Relaxed structures: HfTiC2

In HfTiC2, every Ti atom was replaced by Al, Zr or Ta. Each began in the structure of HfTiC2, and the atoms and the lattice relaxed within its symmetry.

HfTiC2 (R-3m), relaxed in optB88-vdW (VASP):
{"group": "R-3m", "cell": {"a": 3.188, "c": 15.538}, "sites": [["C", "6c", 0, 0, 0.2459], ["Hf", "3a", 0, 0, 0], ["Ti", "3b", 0, 0, 0.5]]}

HfTiC2 (R-3m), relaxed in PW91 (SIESTA):
{"group": "R-3m", "cell": {"a": 3.195, "c": 15.576}, "sites": [["C", "6c", 0, 0, 0.2458], ["Hf", "3a", 0, 0, 0], ["Ti", "3b", 0, 0, 0.5]]}

HfAlC2 (R-3m), relaxed in PBE (GPAW):
{"group": "R-3m", "cell": {"a": 3.238, "c": 15.067}, "sites": [["Al", "3b", 0, 0, 0.5], ["C", "6c", 0, 0, 0.2465], ["Hf", "3a", 0, 0, 0]]}

HfAlC2 (R-3m), relaxed in optB88-vdW (VASP):
{"group": "R-3m", "cell": {"a": 3.229, "c": 15.045}, "sites": [["Al", "3b", 0, 0, 0.5], ["C", "6c", 0, 0, 0.2465], ["Hf", "3a", 0, 0, 0]]}

HfAlC2 (R-3m), relaxed in PW91 (SIESTA):
{"group": "R-3m", "cell": {"a": 3.239, "c": 15.097}, "sites": [["Al", "3b", 0, 0, 0.5], ["C", "6c", 0, 0, 0.2468], ["Hf", "3a", 0, 0, 0]]}

HfZrC2 (R-3m), relaxed in r2SCAN (VASP):
{"group": "R-3m", "cell": {"a": 3.304, "c": 16.19}, "sites": [["C", "6c", 0, 0, 0.2514], ["Hf", "3a", 0, 0, 0], ["Zr", "3b", 0, 0, 0.5]]}

HfZrC2 (R-3m), relaxed in optB88-vdW (VASP):
{"group": "R-3m", "cell": {"a": 3.309, "c": 16.209}, "sites": [["C", "6c", 0, 0, 0.2512], ["Hf", "3a", 0, 0, 0], ["Zr", "3b", 0, 0, 0.5]]}

HfZrC2 (R-3m), relaxed in PW91 (SIESTA):
{"group": "R-3m", "cell": {"a": 3.313, "c": 16.228}, "sites": [["C", "6c", 0, 0, 0.2511], ["Hf", "3a", 0, 0, 0], ["Zr", "3b", 0, 0, 0.5]]}

HfTaC2 (R-3m), relaxed in PW91 (SIESTA):
{"group": "R-3m", "cell": {"a": 3.222, "c": 15.844}, "sites": [["C", "6c", 0, 0, 0.2467], ["Hf", "3a", 0, 0, 0], ["Ta", "3b", 0, 0, 0.5]]}

HfZrC2 (R-3m), held on the lattice of HfTiC2, relaxed in r2SCAN (VASP):
{"group": "R-3m", "cell": {"a": 3.182, "c": 15.515}, "sites": [["C", "6c", 0, 0, 0.2513], ["Hf", "3a", 0, 0, 0], ["Zr", "3b", 0, 0, 0.5]]}

HfZrC2 (R-3m), held on the lattice of HfTiC2, relaxed in PBE (GPAW):
{"group": "R-3m", "cell": {"a": 3.192, "c": 15.556}, "sites": [["C", "6c", 0, 0, 0.2506], ["Hf", "3a", 0, 0, 0], ["Zr", "3b", 0, 0, 0.5]]}

HfZrC2 (R-3m), held on the lattice of HfTiC2, relaxed in optB88-vdW (VASP):
{"group": "R-3m", "cell": {"a": 3.188, "c": 15.534}, "sites": [["C", "6c", 0, 0, 0.2511], ["Hf", "3a", 0, 0, 0], ["Zr", "3b", 0, 0, 0.5]]}

HfZrC2 (R-3m), held on the lattice of HfTiC2, relaxed in PW91 (SIESTA):
{"group": "R-3m", "cell": {"a": 3.195, "c": 15.578}, "sites": [["C", "6c", 0, 0, 0.251], ["Hf", "3a", 0, 0, 0], ["Zr", "3b", 0, 0, 0.5]]}
